Triclinic Ge2AsP3O14 from first principles

Ge2AsP3O14 was built from GeP2O7 (P-1) by replacing 25% of the P by As in an ordered pattern.

Method
We optimised the atoms and lattice with plane-wave PBEsol in GPAW. We then ran the hybrid HSE06 (VASP) on the result.

Computing times, on virtual CPUs of a shared server
Method | k-points | One run
PBEsol (GPAW) | 5×3×3 | 5.7 min on 4 CPUs
HSE06 (VASP) | 3×2×2 | not given
One run is the wall time to compute the 20-atom cell from scratch, at fixed geometry with those k-points, plus any analysis of its bands, orbitals and charges, which differs between methods.

The formation energy's elemental references include orthorhombic P.

Properties
Property | Method and value
Band gap (eV) | PBEsol gives 3.53, HSE06 gives 5.48
Formation energy (eV/atom) | PBEsol gives −1.860
Volume per atom (Å³) | PBEsol gives 12.18

In PBEsol the gap is nearly direct; the valence edge is mainly O p; the conduction edge is mainly O s, Ge s and O p.

Stability
At 0 K, the machine-learned potential SevenNet-l3i5+D3(BJ) finds no imaginary vibration in a supercell of 80 atoms.

Structure
The crystal is triclinic, P1 (No. 1), with a = 4.719 Å, b = 6.826 Å, c = 7.854 Å, α = 90.3°, β = 92.2°, γ = 105.4°. Its sites are O (0.196, 0.937, 0.194), (0.798, 0.056, 0.800), (0.176, 0.286, 0.454), (0.844, 0.709, 0.569), (0.677, 0.024, 0.369), (0.308, 0.963, 0.637), (0.296, 0.590, 0.681), (0.699, 0.437, 0.316), (0.629, 0.325, 0.654), (0.365, 0.670, 0.346), (0.042, 0.761, 0.883), (0.966, 0.242, 0.098), (0.357, 0.160, 0.916), (0.642, 0.835, 0.083); As (0.897, 0.265, 0.307); P (0.111, 0.743, 0.694), (0.470, 0.862, 0.239), (0.526, 0.132, 0.759); Ge (0.503, 0.505, 0.505), (0.999, 0.997, 0.997).